Relaxed structures: Mg2Zn5O7

One point defect at a time was put into Mg2Zn5O7: Zn vacancy (site 1 of 5); Zn vacancy (site 3 of 5). The perfect cell has 42 atoms. Its lattice was held, and the atoms relaxed.

A neutral Zn vacancy (site 1 of 5) in Mg2Zn5O7 (R3m), 42-atom cell, spin-polarized, relaxed in PBE (VASP):
41
Lattice="0 5.6665 0 -4.9073 2.8332 0 -1.6358 0.9444 18.6225" pbc="T T T"
Zn -1.635 2.833 0.048
Zn -3.271 5.666 0.048
O -1.636 2.833 2.035
O -3.271 5.666 2.035
O -4.907 2.833 2.202
Zn -1.622 0.937 2.681
Zn -3.285 3.77 2.68
Zn -4.907 6.626 2.68
O -1.646 0.95 4.701
O -3.261 3.783 4.701
O -4.907 6.599 4.701
Mg -3.277 1.892 5.291
Mg -4.907 4.715 5.291
Mg -1.629 4.725 5.291
O -3.272 1.889 7.289
O -4.907 4.72 7.289
O -1.634 4.723 7.289
Zn -4.907 2.833 7.967
Zn -1.635 2.833 7.96
Zn -3.271 5.666 7.96
O -4.906 2.833 9.966
O -1.636 2.835 9.962
O -3.273 5.666 9.962
Zn -1.637 0.945 10.626
Zn -3.271 3.778 10.634
Zn -4.908 6.61 10.634
O -1.637 0.945 12.617
O -3.272 3.778 12.628
O -4.908 6.611 12.628
Zn -3.268 1.887 13.314
Zn -4.912 4.72 13.315
Zn -1.636 4.727 13.315
O -3.261 1.883 15.297
O -4.919 4.716 15.297
O -1.637 4.736 15.297
Mg -4.903 2.831 15.935
Mg -1.637 2.84 15.935
Mg -3.278 5.664 15.935
O -4.663 2.692 17.89
O -1.635 3.115 17.89
O -3.515 5.525 17.89

A neutral Zn vacancy (site 3 of 5) in Mg2Zn5O7 (R3m), 42-atom cell, spin-polarized, relaxed in PBE (VASP):
41
Lattice="0 5.6665 0 -4.9073 2.8332 0 -1.6358 0.9444 18.6225" pbc="T T T"
O -1.635 2.833 1.994
O -3.272 5.668 1.991
O -4.908 8.499 1.991
Zn -3.273 3.778 2.664
Zn -4.907 6.611 2.669
Zn -1.636 6.61 2.669
O -1.636 0.945 4.67
O -3.272 3.778 4.663
O -4.908 6.611 4.67
Mg -3.272 1.891 5.282
Mg -4.906 4.721 5.282
Mg -1.638 4.721 5.282
O -3.272 1.902 7.272
O -4.897 4.716 7.272
O -1.647 4.716 7.272
Zn -4.898 2.839 7.99
Zn -1.647 2.84 7.991
Zn -3.272 5.655 7.99
O -1.421 2.71 9.915
O -3.272 5.914 9.914
O -5.122 8.376 9.914
Zn -1.636 0.944 10.683
Zn -4.907 6.611 10.683
O -1.635 0.944 12.666
O -4.907 6.611 12.666
O -3.271 3.777 12.839
Zn -3.271 1.902 13.323
Zn -4.895 4.715 13.322
Zn -1.647 4.715 13.323
O -4.917 4.728 15.34
O -1.625 4.728 15.34
O -3.271 7.543 15.34
Mg -4.901 2.836 15.937
Mg -1.641 2.836 15.937
Mg -3.271 5.659 15.937
O -4.905 2.834 17.933
O -1.637 2.834 17.933
O -3.271 5.664 17.933
Zn -1.636 0.944 18.611
Zn -3.271 3.777 18.617
Zn -4.907 6.611 18.611
